Relaxed structures: Li4UO5

Films of Li4UO5 with (110) faces were cut to different thicknesses. Each has the bulk's composition, and bare surfaces. The in-plane lattice was held at the bulk's, and all atoms relaxed.

Li4UO5 (I4/m), relaxed in HSE06:
{"group": "I4/m", "cell": {"a": 6.68, "c": 4.443}, "sites": [["Li", "8h", 0.078, 0.6859, 0.5], ["O", "2b", 0, 0, 0.5], ["O", "8h", 0.0828, 0.7132, 0], ["U", "2a", 0, 0, 0]]}

Li4UO5 (I4/m), relaxed in PBEsol+SOC:
{"group": "I4/m", "cell": {"a": 6.682, "c": 4.398}, "sites": [["Li", "8h", 0.0838, 0.6853, 0.5], ["O", "2b", 0, 0, 0.5], ["O", "8h", 0.0883, 0.712, 0], ["U", "2a", 0, 0, 0]]}

The (110) surface of Li4UO5 (I4/m), 4.7 Å film, relaxed in HSE06:
10
Lattice="4.4436 0 0 -2.2218 4.7241 0 0 0 16.7605" pbc="T T F"
O 2.222 1.001 6.7
Li 0 1.263 6.663
Li 2.222 2.753 7.523
O 0 2.924 7.473
O 0 0 8.38
U 2.222 0 8.38
Li 0 1.972 9.237
O 2.222 1.8 9.288
Li 2.222 3.461 10.098
O 0 3.723 10.061

The (110) surface of Li4UO5 (I4/m), 4.7 Å film, relaxed in PBEsol:
10
Lattice="4.4123 0 0 -2.2062 4.7254 0 0 0 16.7605" pbc="T T F"
Li 0 1.255 6.631
O 2.206 1.009 6.671
Li 2.206 2.752 7.513
O 0 2.915 7.469
O 0 0 8.38
U 2.206 0 8.38
Li 0 1.974 9.248
O 2.206 1.811 9.292
Li 2.206 3.471 10.13
O 0 3.716 10.09

The (110) surface of Li4UO5 (I4/m), 4.7 Å film, relaxed in r2SCAN:
10
Lattice="4.4397 0 0 -2.2198 4.7303 0 0 0 16.7605" pbc="T T F"
Li 0 1.261 6.627
O 2.22 1.012 6.674
Li 2.22 2.758 7.512
O 0 2.915 7.471
O 0 0 8.38
U 2.22 0 8.38
Li 0 1.973 9.248
O 2.22 1.816 9.29
Li 2.22 3.469 10.134
O 0 3.718 10.087

The (110) surface of Li4UO5 (I4/m), 4.7 Å film, relaxed in PBEsol+SOC:
10
Lattice="4.3978 0 0 -2.1989 4.7257 0 0 0 16.7605" pbc="T T F"
Li 0 1.261 6.625
O 2.199 1.008 6.672
Li 2.199 2.749 7.511
O 0 2.919 7.47
O 0 0 8.38
U 2.199 0 8.38
Li 0 1.977 9.25
O 2.199 1.807 9.291
Li 2.199 3.464 10.136
O 0 3.718 10.089

The (110) surface of Li4UO5 (I4/m), 9.5 Å film, relaxed in HSE06:
20
Lattice="4.4436 0 0 -2.2218 4.7241 0 0 0 21.486" pbc="T T F"
O 2.222 1.011 6.709
Li 0 1.247 6.701
O 0 2.906 7.529
Li 2.222 2.752 7.6
O 2.222 4.68 8.292
U 0 4.702 8.366
O 2.222 1.759 9.341
Li 0 1.895 9.495
O 0 3.794 10.147
Li 2.222 3.63 10.29
Li 2.222 1.094 11.196
O 0 0.93 11.338
Li 0 2.83 11.991
O 2.222 2.965 12.145
U 0 0.022 13.12
O 2.222 0.044 13.194
Li 2.222 1.972 13.886
O 0 1.818 13.957
Li 0 3.478 14.785
O 2.222 3.713 14.777

The (110) surface of Li4UO5 (I4/m), 9.5 Å film, relaxed in PBEsol:
20
Lattice="4.4123 0 0 -2.2062 4.7254 0 0 0 21.486" pbc="T T F"
O 2.206 1.029 6.674
Li 0 1.248 6.66
O 0 2.902 7.524
Li 2.206 2.76 7.58
O 2.206 4.692 8.273
U 0 4.716 8.36
O 2.206 1.787 9.335
Li 0 1.915 9.489
O 0 3.808 10.172
Li 2.206 3.654 10.305
Li 2.206 1.071 11.181
O 0 0.917 11.314
Li 0 2.81 11.997
O 2.206 2.939 12.151
U 0 0.009 13.126
O 2.206 0.034 13.213
Li 2.206 1.966 13.906
O 0 1.823 13.962
Li 0 3.477 14.826
O 2.206 3.697 14.812

The (110) surface of Li4UO5 (I4/m), 9.5 Å film, relaxed in r2SCAN:
20
Lattice="4.4397 0 0 -2.2198 4.7303 0 0 0 21.486" pbc="T T F"
O 2.22 1.029 6.678
Li 0 1.25 6.659
O 0 2.9 7.528
Li 2.22 2.762 7.581
O 2.22 4.69 8.272
U 0 4.718 8.359
O 2.22 1.787 9.337
Li 0 1.911 9.495
O 0 3.808 10.171
Li 2.22 3.645 10.299
Li 2.22 1.085 11.187
O 0 0.923 11.315
Li 0 2.819 11.991
O 2.22 2.943 12.149
U 0 0.012 13.127
O 2.22 0.04 13.214
Li 2.22 1.968 13.905
O 0 1.831 13.958
Li 0 3.48 14.827
O 2.22 3.701 14.808

The (110) surface of Li4UO5 (I4/m), 9.5 Å film, relaxed in PBEsol+SOC:
20
Lattice="4.3978 0 0 -2.1989 4.7257 0 0 0 21.486" pbc="T T F"
O 2.199 1.026 6.675
Li 0 1.254 6.655
O 0 2.906 7.523
Li 2.199 2.757 7.577
O 2.199 4.693 8.275
U 0 4.717 8.36
O 2.199 1.784 9.333
Li 0 1.918 9.49
O 0 3.81 10.169
Li 2.199 3.654 10.308
Li 2.199 1.071 11.178
O 0 0.916 11.317
Li 0 2.808 11.996
O 2.199 2.942 12.153
U 0 0.009 13.126
O 2.199 0.033 13.211
Li 2.199 1.969 13.909
O 0 1.82 13.963
Li 0 3.472 14.831
O 2.199 3.699 14.811

The (110) surface of Li4UO5 (I4/m), 14.2 Å film, relaxed in HSE06:
30
Lattice="4.4436 0 0 -2.2218 4.7241 0 0 0 26.2114" pbc="T T F"
O 2.222 1.009 6.715
Li 0 1.244 6.705
O 0 2.905 7.528
Li 2.222 2.748 7.602
O 2.222 4.674 8.299
U 0 4.699 8.37
O 2.222 1.755 9.351
Li 0 1.887 9.507
O 0 3.783 10.144
Li 2.222 3.603 10.27
Li 2.222 1.081 11.226
O 0 0.947 11.347
Li 0 2.861 12.013
O 2.222 2.97 12.161
U 0 0 13.106
O 2.222 0 13.106
O 0 1.754 14.051
Li 2.222 1.864 14.198
O 2.222 3.777 14.864
Li 0 3.643 14.985
Li 0 1.121 15.941
O 2.222 0.941 16.068
Li 2.222 2.837 16.704
O 0 2.969 16.86
U 2.222 0.025 17.841
O 0 0.051 17.912
Li 0 1.976 18.609
O 2.222 1.819 18.683
Li 2.222 3.48 19.506
O 0 3.715 19.496

The (110) surface of Li4UO5 (I4/m), 14.2 Å film, relaxed in PBEsol:
30
Lattice="4.4123 0 0 -2.2062 4.7254 0 0 0 26.2114" pbc="T T F"
O 2.206 1.045 6.676
Li 0 1.263 6.66
O 0 2.918 7.519
Li 2.206 2.774 7.579
O 2.206 4.704 8.275
U 2.206 0.005 8.36
O 2.206 1.799 9.341
Li 0 1.927 9.492
O 0 3.812 10.163
Li 2.206 3.643 10.286
Li 2.206 1.067 11.203
O 0 0.937 11.316
Li 0 2.844 12.024
O 2.206 2.944 12.17
U 0 0 13.106
O 2.206 0 13.106
O 0 1.782 14.041
Li 2.206 1.882 14.187
O 2.206 3.788 14.896
Li 0 3.659 15.009
Li 0 1.082 15.925
O 2.206 0.913 16.048
Li 2.206 2.799 16.72
O 0 2.927 16.871
O 0 0.022 17.936
U 0 4.721 17.852
Li 0 1.951 18.633
O 2.206 1.808 18.693
O 0 3.681 19.535
Li 2.206 3.462 19.552

The (110) surface of Li4UO5 (I4/m), 14.2 Å film, relaxed in r2SCAN:
30
Lattice="4.4397 0 0 -2.2198 4.7303 0 0 0 26.2114" pbc="T T F"
O 2.22 1.033 6.679
Li 0 1.253 6.658
O 0 2.903 7.522
Li 2.22 2.764 7.579
O 2.22 4.69 8.275
U 0 4.72 8.359
O 2.22 1.788 9.343
Li 0 1.91 9.5
O 0 3.801 10.162
Li 2.22 3.623 10.278
Li 2.22 1.077 11.211
O 0 0.942 11.317
Li 0 2.854 12.013
O 2.22 2.949 12.165
U 0 0 13.106
O 2.22 0 13.106
O 0 1.782 14.046
Li 2.22 1.877 14.198
O 2.22 3.788 14.894
Li 0 3.653 15
Li 0 1.108 15.934
O 2.22 0.93 16.049
Li 2.22 2.82 16.712
O 0 2.943 16.869
O 0 0.04 17.937
U 2.22 0.011 17.853
Li 0 1.966 18.633
O 2.22 1.827 18.689
O 0 3.698 19.533
Li 2.22 3.477 19.553

The (110) surface of Li4UO5 (I4/m), 14.2 Å film, relaxed in PBEsol+SOC:
30
Lattice="4.3978 0 0 -2.1989 4.7257 0 0 0 26.2114" pbc="T T F"
O 2.199 1.027 6.678
Li 0 1.254 6.657
O 0 2.906 7.522
Li 2.199 2.756 7.578
O 2.199 4.689 8.279
U 0 4.716 8.362
O 2.199 1.782 9.34
Li 0 1.916 9.495
O 0 3.801 10.163
Li 2.199 3.629 10.291
Li 2.199 1.062 11.202
O 0 0.932 11.318
Li 0 2.838 12.026
O 2.199 2.944 12.174
U 0 0 13.106
O 2.199 0 13.106
O 0 1.782 14.037
Li 2.199 1.888 14.186
O 2.199 3.794 14.893
Li 0 3.664 15.01
Li 0 1.097 15.921
O 2.199 0.924 16.048
Li 2.199 2.81 16.717
O 0 2.943 16.872
U 2.199 0.01 17.85
O 0 0.036 17.932
Li 0 1.97 18.634
O 2.199 1.82 18.69
O 0 3.699 19.533
Li 2.199 3.472 19.555

The (110) surface of Li4UO5 (I4/m), 18.9 Å film, relaxed in HSE06:
40
Lattice="4.4436 0 0 -2.2218 4.7241 0 0 0 30.9369" pbc="T T F"
O 2.222 1.022 6.715
Li 0 1.258 6.705
O 0 2.918 7.528
Li 2.222 2.762 7.602
O 2.222 4.687 8.3
U 0 4.712 8.37
O 2.222 1.768 9.35
Li 0 1.899 9.506
O 0 3.795 10.143
Li 2.222 3.618 10.268
Li 2.222 1.098 11.228
O 0 0.959 11.352
Li 0 2.871 12.003
O 2.222 2.979 12.152
U 0 0.003 13.108
O 0 4.723 13.112
O 0 1.75 14.067
Li 2.222 1.856 14.219
O 2.222 3.765 14.856
Li 0 3.614 14.96
Li 0 1.11 15.977
O 2.222 0.959 16.081
Li 2.222 2.868 16.717
O 0 2.974 16.87
O 0 0.001 17.825
U 0 4.721 17.829
O 2.222 1.745 18.785
Li 0 1.853 18.934
O 0 3.765 19.585
Li 2.222 3.626 19.709
Li 2.222 1.107 20.668
O 0 0.929 20.794
Li 0 2.825 21.43
O 2.222 2.956 21.586
U 0 0.012 22.567
O 2.222 0.037 22.637
Li 2.222 1.963 23.335
O 0 1.807 23.409
Li 0 3.466 24.232
O 2.222 3.702 24.222

The (110) surface of Li4UO5 (I4/m), 18.9 Å film, relaxed in PBEsol:
40
Lattice="4.4123 0 0 -2.2062 4.7254 0 0 0 30.9369" pbc="T T F"
O 2.206 1.043 6.679
Li 0 1.262 6.663
O 0 2.916 7.523
Li 2.206 2.773 7.582
O 2.206 4.703 8.279
U 2.206 0.004 8.363
O 2.206 1.799 9.344
Li 0 1.927 9.495
O 0 3.813 10.167
Li 2.206 3.643 10.289
Li 2.206 1.073 11.206
O 0 0.943 11.319
Li 0 2.849 12.024
O 2.206 2.948 12.169
U 0 0.005 13.108
O 2.206 0.002 13.11
O 0 1.785 14.049
Li 2.206 1.885 14.193
O 2.206 3.785 14.889
Li 0 3.64 14.986
O 2.206 0.941 16.048
Li 0 1.085 15.951
Li 2.206 2.84 16.744
O 0 2.94 16.887
U 0 4.721 17.829
O 2.206 4.724 17.827
O 2.206 1.777 18.768
Li 0 1.876 18.913
O 0 3.782 19.618
Li 2.206 3.652 19.731
Li 2.206 1.082 20.648
O 0 0.912 20.77
Li 0 2.799 21.442
O 2.206 2.926 21.593
U 2.206 4.721 22.574
O 2.206 0.022 22.658
O 0 1.809 23.414
Li 2.206 1.952 23.355
Li 0 3.463 24.274
O 2.206 3.682 24.258

The (110) surface of Li4UO5 (I4/m), 18.9 Å film, relaxed in r2SCAN:
40
Lattice="4.4397 0 0 -2.2198 4.7303 0 0 0 30.9369" pbc="T T F"
O 2.22 1.036 6.677
Li 0 1.257 6.657
O 0 2.907 7.52
Li 2.22 2.768 7.577
O 2.22 4.694 8.274
U 0 4.723 8.357
O 2.22 1.791 9.341
Li 0 1.914 9.498
O 0 3.804 10.16
Li 2.22 3.627 10.276
Li 2.22 1.084 11.211
O 0 0.947 11.318
Li 0 2.858 12.007
O 2.22 2.952 12.158
U 0 0.001 13.105
O 0 4.728 13.108
O 0 1.78 14.055
Li 2.22 1.874 14.205
O 2.22 3.779 14.883
Li 0 3.628 14.976
Li 0 1.102 15.961
O 2.22 0.952 16.054
Li 2.22 2.856 16.732
O 0 2.95 16.882
O 0 0.002 17.828
U 0 4.729 17.832
O 2.22 1.778 18.778
Li 0 1.873 18.93
O 0 3.783 19.619
Li 2.22 3.647 19.726
Li 2.22 1.104 20.661
O 0 0.926 20.776
Li 0 2.817 21.439
O 2.22 2.939 21.596
U 0 0.007 22.58
O 2.22 0.037 22.663
O 0 1.824 23.416
Li 2.22 1.963 23.36
Li 0 3.474 24.28
O 2.22 3.694 24.26

The (110) surface of Li4UO5 (I4/m), 18.9 Å film, relaxed in PBEsol+SOC:
40
Lattice="4.3978 0 0 -2.1989 4.7257 0 0 0 30.9369" pbc="T T F"
O 2.199 1.012 6.678
Li 0 1.24 6.657
O 0 2.893 7.521
Li 2.199 2.742 7.578
O 2.199 4.676 8.281
U 0 4.702 8.362
O 2.199 1.768 9.34
Li 0 1.902 9.496
O 0 3.789 10.164
Li 2.199 3.616 10.292
Li 2.199 1.053 11.203
O 0 0.924 11.321
Li 0 2.83 12.026
O 2.199 2.936 12.174
O 0 4.715 13.11
U 2.199 4.718 13.108
O 0 1.774 14.045
Li 2.199 1.881 14.191
O 2.199 3.78 14.887
Li 0 3.634 14.99
Li 0 1.092 15.947
O 2.199 0.945 16.05
Li 2.199 2.844 16.746
O 0 2.952 16.892
O 0 0.011 17.827
U 2.199 0.007 17.829
O 2.199 1.789 18.763
Li 0 1.896 18.911
O 0 3.802 19.616
Li 2.199 3.672 19.734
Li 2.199 1.109 20.645
O 0 0.937 20.773
Li 0 2.823 21.44
O 2.199 2.957 21.597
U 0 0.023 22.574
O 2.199 0.049 22.656
O 0 1.833 23.416
Li 2.199 1.984 23.359
Li 0 3.486 24.28
O 2.199 3.714 24.259
